Relaxed structures: Al4NPSb2

Hydrostatic pressure was applied to Al4NPSb2. The atoms and the lattice relaxed at each pressure.

Al4NPSb2 (R3m), unstable to distortion according to a learned potential, relaxed in PBE (CP2K):
{"group": "R3m", "cell": {"a": 3.969, "c": 39.671}, "sites": [["Al", "3a", 0, 0, 0.2342], ["Al", "3a", 0, 0, 0.5091], ["Al", "3a", 0, 0, 0.7622], ["Al", "3a", 0, 0, 0.9984], ["N", "3a", 0, 0, 0.5566], ["P", "3a", 0, 0, 0.8217], ["Sb", "3a", 0, 0, 0.0655], ["Sb", "3a", 0, 0, 0.3023]]}

Al4NPSb2 (R3m), at 0.5 GPa, relaxed in r2SCAN (our DFT code):
{"group": "R3m", "cell": {"a": 3.928, "c": 39.22}, "sites": [["Al", "3a", 0, 0, 0.2349], ["Al", "3a", 0, 0, 0.5091], ["Al", "3a", 0, 0, 0.7618], ["Al", "3a", 0, 0, 0.9984], ["N", "3a", 0, 0, 0.5567], ["P", "3a", 0, 0, 0.8216], ["Sb", "3a", 0, 0, 0.0652], ["Sb", "3a", 0, 0, 0.3023]]}

Al4NPSb2 (R3m), at 0.5 GPa, relaxed in PBEsol (our DFT code):
{"group": "R3m", "cell": {"a": 3.891, "c": 39.42}, "sites": [["Al", "3a", 0, 0, 0.0014], ["Al", "3a", 0, 0, 0.2374], ["Al", "3a", 0, 0, 0.4905], ["Al", "3a", 0, 0, 0.766], ["N", "3a", 0, 0, 0.4429], ["P", "3a", 0, 0, 0.1782], ["Sb", "3a", 0, 0, 0.6986], ["Sb", "3a", 0, 0, 0.935]]}

Al4NPSb2 (R3m), at 1 GPa, relaxed in r2SCAN (our DFT code):
{"group": "R3m", "cell": {"a": 3.917, "c": 39.165}, "sites": [["Al", "3a", 0, 0, 0.0016], ["Al", "3a", 0, 0, 0.2381], ["Al", "3a", 0, 0, 0.4909], ["Al", "3a", 0, 0, 0.7651], ["N", "3a", 0, 0, 0.4432], ["P", "3a", 0, 0, 0.1784], ["Sb", "3a", 0, 0, 0.6978], ["Sb", "3a", 0, 0, 0.9348]]}

Al4NPSb2 (R3m), at 1 GPa, relaxed in PBEsol (our DFT code):
{"group": "R3m", "cell": {"a": 3.878, "c": 39.38}, "sites": [["Al", "3a", 0, 0, 0.0014], ["Al", "3a", 0, 0, 0.2373], ["Al", "3a", 0, 0, 0.4904], ["Al", "3a", 0, 0, 0.7661], ["N", "3a", 0, 0, 0.4428], ["P", "3a", 0, 0, 0.1781], ["Sb", "3a", 0, 0, 0.6987], ["Sb", "3a", 0, 0, 0.9351]]}

Al4NPSb2 (R3m), at 2 GPa, relaxed in r2SCAN (our DFT code):
{"group": "R3m", "cell": {"a": 3.897, "c": 39.06}, "sites": [["Al", "3a", 0, 0, 0.0015], ["Al", "3a", 0, 0, 0.2381], ["Al", "3a", 0, 0, 0.4908], ["Al", "3a", 0, 0, 0.7652], ["N", "3a", 0, 0, 0.4431], ["P", "3a", 0, 0, 0.1784], ["Sb", "3a", 0, 0, 0.698], ["Sb", "3a", 0, 0, 0.9349]]}

Al4NPSb2 (R3m), at 2 GPa, relaxed in PBEsol (our DFT code):
{"group": "R3m", "cell": {"a": 3.85, "c": 39.327}, "sites": [["Al", "3a", 0, 0, 0.2336], ["Al", "3a", 0, 0, 0.5097], ["Al", "3a", 0, 0, 0.7629], ["Al", "3a", 0, 0, 0.9987], ["N", "3a", 0, 0, 0.5573], ["P", "3a", 0, 0, 0.8219], ["Sb", "3a", 0, 0, 0.0648], ["Sb", "3a", 0, 0, 0.3009]]}

Al4NPSb2 (R3m), at 2 GPa, relaxed in PBE (CP2K):
{"group": "R3m", "cell": {"a": 3.92, "c": 39.434}, "sites": [["Al", "3a", 0, 0, 0.234], ["Al", "3a", 0, 0, 0.5093], ["Al", "3a", 0, 0, 0.7624], ["Al", "3a", 0, 0, 0.9985], ["N", "3a", 0, 0, 0.5569], ["P", "3a", 0, 0, 0.8217], ["Sb", "3a", 0, 0, 0.0653], ["Sb", "3a", 0, 0, 0.3018]]}
